Computed properties of W3MoGeSi7 (I4mm)

The starting structure is that of WSi2 (I4/mmm), with 1/8 of the Si replaced by Ge and 1/4 of the W replaced by Mo in one ordered arrangement.

We optimised the atoms and lattice with plane-wave PBE in Quantum ESPRESSO, keeping the symmetry. For comparison we relaxed it with the machine-learned potential SevenNet-0.

Computing times, on virtual CPUs of a shared server
Method | k-points | One run
PBE (Quantum ESPRESSO) | 7×7×7 | 3.6 min on 8 CPUs
SevenNet-0 | n/a | under 1 s on 1 CPU
One run is the wall time to compute the 12-atom cell from scratch, at fixed geometry with those k-points, plus any analysis of its bands, orbitals and charges, which differs between methods.

The density of states is a broadened average over interpolated bands, and can be 20% or more from the value at the Fermi level itself.

data_W3MoGeSi7
_symmetry_space_group_name_H-M 'I4mm'
_symmetry_Int_Tables_number 107
_cell_length_a 4.583
_cell_length_b 4.583
_cell_length_c 15.822
_cell_angle_alpha 90
_cell_angle_beta 90
_cell_angle_gamma 90
loop_
_atom_site_label
_atom_site_fract_x
_atom_site_fract_y
_atom_site_fract_z
Si1 0 0.5 0.3307
Si2 0 0.5 0.1673
Si3 0 0 0.5831
Si4 0 0 0.4186
Si5 0 0 0.0841
Ge1 0 0 0.9164
Mo1 0 0 0.7482
W1 0 0.5 0.0016
W2 0 0 0.2505

At 0 K, SevenNet-0 finds no imaginary vibration in a supercell of 48 atoms.

Property | Method and value
Formation energy (eV/atom) | PBE gives −0.314, SevenNet-0 gives −0.391
Volume per atom (Å³) | PBE gives 13.85, SevenNet-0 gives 13.89
Bulk modulus (GPa) | SevenNet-0 gives 201
Density of states within 0.4 eV of E_F (states/eV per atom) | PBE gives 0.15

It has no band gap in PBE, and the states at the Fermi level are mainly W d and Mo d.